Relaxed structures: Sn4S5Se3

In Sn4S5Se3, one Se atom in 6 (site 3 of 3) was replaced by Cl, I or Bi. All runs used one cell of 24 atoms, in which the atoms and the lattice relaxed.

Cl substituting for Se (site 3 of 3) in Sn4S5Se3 (Pm), 1 in 6, relaxed in PBE+D3(BJ) (VASP):
24
Lattice="6.4811 -3.7387 0.0085 -6.4811 -3.7387 -0.0085 -0.0187 3.7387 -11.774" pbc="T T T"
S -0.019 -1.86 -11.747
S -3.252 0 -11.745
S 3.218 0 -11.75
S -0.019 1.86 -11.747
Se -2.177 -1.877 -8.954
S 1.058 -3.739 -8.932
Se 4.305 -1.862 -8.946
S 1.08 0 -8.781
Sn -0.996 -3.739 -7.415
Sn 2.086 -1.938 -7.424
Sn -4.395 -1.801 -7.433
Sn -1.075 0 -7.301
S 0.002 -5.585 -5.871
S 0.002 -1.893 -5.871
Cl -3.277 -3.739 -5.795
Se 3.189 -3.739 -5.698
Se -1.073 -3.739 -3.063
Se -1.064 0 -3.064
S -4.322 -1.876 -2.892
S 2.159 -1.862 -2.884
Sn -2.17 -5.607 -1.447
Sn -5.387 -3.739 -1.429
Sn 1.093 -3.739 -1.442
Sn -2.17 -1.87 -1.447

I substituting for Se (site 3 of 3) in Sn4S5Se3 (Pm), 1 in 6, relaxed in PBE+D3(BJ) (VASP):
24
Lattice="6.4949 -3.7579 0.04 -6.4949 -3.7579 -0.04 -0.0752 3.7579 -12.0306" pbc="T T T"
S -0.064 -1.888 -11.985
S -3.301 0 -12.023
S 3.207 0 -11.966
S -0.064 1.888 -11.985
S 0.994 -3.758 -9.163
Se -2.232 -1.872 -9.203
Se 4.263 -1.886 -9.163
S 1.006 0 -9.024
Sn -1.074 -3.758 -7.653
Sn 2.02 -1.951 -7.666
Sn -4.475 -1.807 -7.706
Sn -1.143 0 -7.533
S -0.068 -1.901 -6.121
S 6.427 -1.857 -6.081
Se 3.118 -3.758 -5.939
I -3.364 -3.758 -5.664
Se -1.038 0 -3.072
Se -1.005 -3.758 -3.041
S -4.313 -1.859 -2.883
S 2.182 -1.898 -2.843
Sn -2.146 -5.638 -1.452
Sn -5.378 -3.758 -1.454
Sn -2.146 -1.877 -1.452
Sn 1.122 -3.758 -1.366

Bi substituting for Se (site 3 of 3) in Sn4S5Se3 (Pm), 1 in 6, relaxed in PBE+D3(BJ) (VASP):
24
Lattice="6.46 -3.73 -0.0157 -6.46 -3.73 0.0157 0.0261 3.73 -11.8856" pbc="T T T"
S -0.009 -1.893 -11.881
S 3.284 0 -11.887
S -0.009 1.893 -11.881
Se 4.407 -1.891 -9.102
Se -2.053 -1.839 -9.086
S 1.047 0 -9.011
S 1.021 -3.73 -8.919
Sn -4.291 -1.865 -7.586
Sn 2.169 -1.865 -7.601
Sn -1.001 0 -7.389
Sn -1.069 -3.73 -7.338
S -6.315 -1.931 -5.919
S 0.145 -1.798 -5.935
Se 3.269 -3.73 -5.818
Bi -3.387 -3.73 -5.209
Se -1.063 -3.73 -3.154
Se -1.078 0 -3.124
S 2.118 -1.883 -2.951
S -4.342 -1.847 -2.935
Sn -2.175 -5.599 -1.497
Sn -5.398 -3.73 -1.461
Sn -2.175 -1.861 -1.497
Sn 1.08 -3.73 -1.369
S -3.241 -3.73 -0.031
